Relaxed structures: ZrTi2Mo

In ZrTi2Mo, every Mo atom was replaced by V or W. Each began in the structure of ZrTi2Mo, and the atoms and the lattice relaxed within its symmetry.

ZrTi2Mo (P4/mmm), relaxed in PBEsol (VASP):
{"group": "P4/mmm", "cell": {"a": 3.19, "c": 6.841}, "sites": [["Mo", "1b", 0, 0, 0.5], ["Ti", "2h", 0.5, 0.5, 0.2894], ["Zr", "1a", 0, 0, 0]]}

ZrTi2Mo (P4/mmm), relaxed in WC (GPAW):
{"group": "P4/mmm", "cell": {"a": 3.193, "c": 6.844}, "sites": [["Mo", "1b", 0, 0, 0.5], ["Ti", "2h", 0.5, 0.5, 0.2885], ["Zr", "1a", 0, 0, 0]]}

ZrTi2Mo (P4/mmm), relaxed in SCAN (GPAW):
{"group": "P4/mmm", "cell": {"a": 3.212, "c": 6.969}, "sites": [["Mo", "1b", 0, 0, 0.5], ["Ti", "2h", 0.5, 0.5, 0.2936], ["Zr", "1a", 0, 0, 0]]}

ZrTi2Mo (P4/mmm), relaxed in MS1 (VASP):
{"group": "P4/mmm", "cell": {"a": 3.213, "c": 7.007}, "sites": [["Mo", "1b", 0, 0, 0.5], ["Ti", "2h", 0.5, 0.5, 0.2927], ["Zr", "1a", 0, 0, 0]]}

ZrTi2W (P4/mmm), relaxed in r2SCAN (VASP):
{"group": "P4/mmm", "cell": {"a": 3.245, "c": 6.893}, "sites": [["Ti", "2h", 0.5, 0.5, 0.2891], ["W", "1b", 0, 0, 0.5], ["Zr", "1a", 0, 0, 0]]}

ZrTi2W (P4/mmm), relaxed in WC (GPAW):
{"group": "P4/mmm", "cell": {"a": 3.207, "c": 6.815}, "sites": [["Ti", "2h", 0.5, 0.5, 0.2857], ["W", "1b", 0, 0, 0.5], ["Zr", "1a", 0, 0, 0]]}

ZrTi2W (P4/mmm), relaxed in SCAN (GPAW):
{"group": "P4/mmm", "cell": {"a": 3.217, "c": 6.933}, "sites": [["Ti", "2h", 0.5, 0.5, 0.2924], ["W", "1b", 0, 0, 0.5], ["Zr", "1a", 0, 0, 0]]}

ZrTi2W (P4/mmm), relaxed in MS1 (VASP):
{"group": "P4/mmm", "cell": {"a": 3.218, "c": 6.969}, "sites": [["Ti", "2h", 0.5, 0.5, 0.2899], ["W", "1b", 0, 0, 0.5], ["Zr", "1a", 0, 0, 0]]}
